Relaxed structures: GaBN2

Films of GaBN2 with (11-20) faces were cut to different thicknesses. Each has the bulk's composition, and bare surfaces. Indices refer to the conventional cell of the ordered crystal (R3m). On the cubic axes of the simpler crystal in which B and Ga aren't told apart, (11-20) is of the type {110}. The in-plane lattice was held at the bulk's, and all atoms relaxed.

The (11-20) surface of GaBN2 (R3m), 4.3 Å film, relaxed in PBEsol (Quantum ESPRESSO):
12
Lattice="5.0501 0.0024 0 -1.6452 4.7101 0 0 0 15.8813" pbc="T T F"
N -0.541 4.207 6.332
Ga 4.156 2.404 6.508
N 2.478 1.597 6.66
B 2.321 0.124 6.8
N 0.256 1.815 7.941
B 1.706 2.278 7.941
N 1.597 4.018 7.941
Ga -1.632 4.678 7.941
B 2.321 0.124 9.082
N 2.478 1.597 9.222
Ga 4.156 2.404 9.373
N -0.541 4.207 9.55

The (11-20) surface of GaBN2 (R3m), 5.8 Å film, relaxed in PBEsol (Quantum ESPRESSO):
16
Lattice="5.0501 0.0024 0 -1.6452 4.7101 0 0 0 17.3219" pbc="T T F"
N -0.53 4.235 6.225
Ga 4.048 2.48 6.466
B 2.385 0.031 6.751
N 2.487 1.528 6.759
N 1.755 3.896 7.345
B 1.522 2.428 7.353
Ga 0.045 0.011 7.758
N 0.205 1.886 7.837
N -0.618 4.241 9.485
Ga -0.778 2.366 9.564
B 2.344 0.073 9.969
N 2.578 1.541 9.977
B 1.562 2.386 10.571
N 1.664 3.883 10.563
Ga 4.871 0.125 10.856
N 0.293 1.88 11.097

The (11-20) surface of GaBN2 (R3m), 7.2 Å film, relaxed in PBEsol (Quantum ESPRESSO):
20
Lattice="5.0501 0.0024 0 -1.6452 4.7101 0 0 0 18.7625" pbc="T T F"
N -0.502 4.24 6.305
Ga 4.151 2.448 6.508
N 2.515 1.6 6.826
B 2.337 0.113 6.915
Ga 3.397 4.693 7.821
N 0.231 1.826 7.88
B 1.676 2.281 7.985
N 1.573 4.041 7.981
N 2.356 1.723 9.381
Ga 4.208 2.31 9.381
N -0.639 4.185 9.381
B 0.802 4.67 9.381
B 1.676 2.281 10.778
N 1.573 4.041 10.781
N 0.231 1.826 10.883
Ga 3.397 4.693 10.942
B 2.337 0.113 11.848
N 2.515 1.6 11.936
Ga 4.151 2.448 12.254
N -0.502 4.24 12.458

The (11-20) surface of GaBN2 (R3m), 8.6 Å film, relaxed in PBEsol (Quantum ESPRESSO):
24
Lattice="5.0501 0.0024 0 -1.6452 4.7101 0 0 0 20.2031" pbc="T T F"
N -0.476 4.249 6.288
Ga 4.155 2.462 6.507
B 2.359 0.1 6.933
N 2.536 1.598 6.883
Ga 3.402 4.707 7.779
N 0.232 1.836 7.878
B 1.67 2.305 7.984
N 1.597 4.022 7.96
N -0.644 4.184 9.334
Ga 4.193 2.317 9.374
N 2.352 1.712 9.466
B 0.783 4.673 9.452
N 1.529 4.067 10.737
B 1.606 2.318 10.751
Ga 3.37 4.672 10.829
N 0.178 1.829 10.869
N 2.419 1.667 12.244
B 0.848 4.66 12.219
N -0.59 4.191 12.325
Ga 4.225 2.352 12.424
B 1.537 2.455 13.27
N 1.713 3.953 13.32
Ga 4.978 0.107 13.696
N 0.347 1.894 13.916
